Computed properties of AgHF2 (R-3m)

This crystal was derived from NaHF2 (R-3m) by replacing Na by Ag.

How was it computed?
VASP relaxed the cell in PBEsol, with PBE PAW potentials (H, F, Ag), a 520 eV cutoff, Gaussian smearing of 0.02 eV. That geometry also served for G0W0@PBE (VASP). A copy was also relaxed with the machine-learned potential SevenNet-l3i5 and r2SCAN (GPAW).

Computing times, on virtual CPUs of a shared server
Method | k-points | One run
PBEsol (VASP) | 10×10×10 | not given
r2SCAN (GPAW) | 10×10×10 | 2.5 min on 4 CPUs
r2SCANh (VASP) | 5×5×5 | not given
G0W0@PBE (VASP) | 5×5×5 | not given
SevenNet-l3i5 | n/a | under 1 s on 1 CPU
One run is the wall time to compute the 4-atom cell from scratch, at fixed geometry with those k-points, plus any analysis of its bands, orbitals and charges, which differs between methods.

The G0W0@PBE gap is rough, as its k-mesh is coarse.

Where are the atoms?
The crystal is trigonal, R-3m (No. 166, hexagonal axes), with a = 3.692 Å, c = 14.046 Å. Its sites are H 3b (0, 0, 1/2); F 6c (0, 0, 0.4185); Ag 3a (0, 0, 0). Ag has 6 F at 2.44 Å.

What does the calculation predict?
Band gap (eV): PBEsol gives 1.41, G0W0@PBE gives 4.55, r2SCAN gives 1.97
Formation energy (eV/atom): PBEsol gives −1.275, SevenNet-l3i5 gives −1.334
Volume per atom (Å³): PBEsol gives 13.82, SevenNet-l3i5 gives 14.91, r2SCAN gives 13.99
Mean static permittivity: PBEsol gives 7.2
Bulk modulus (GPa): PBEsol gives 46, SevenNet-l3i5 gives 42
Harmonic-mean electron mass (m_e): PBEsol gives 0.552
Mean electronic permittivity: PBEsol gives 2.48
Shear modulus (GPa): PBEsol gives 3, SevenNet-l3i5 gives 5

In PBEsol the gap is direct; the valence edge is mainly Ag d and F p; the conduction edge is mainly Ag s. Local-orbital RPBE in the program SIESTA disagrees on the volume per atom, giving 16.19 Å³.

What is known of its stability?
At 0 K, PBEsol finds no imaginary vibration at the zone centre.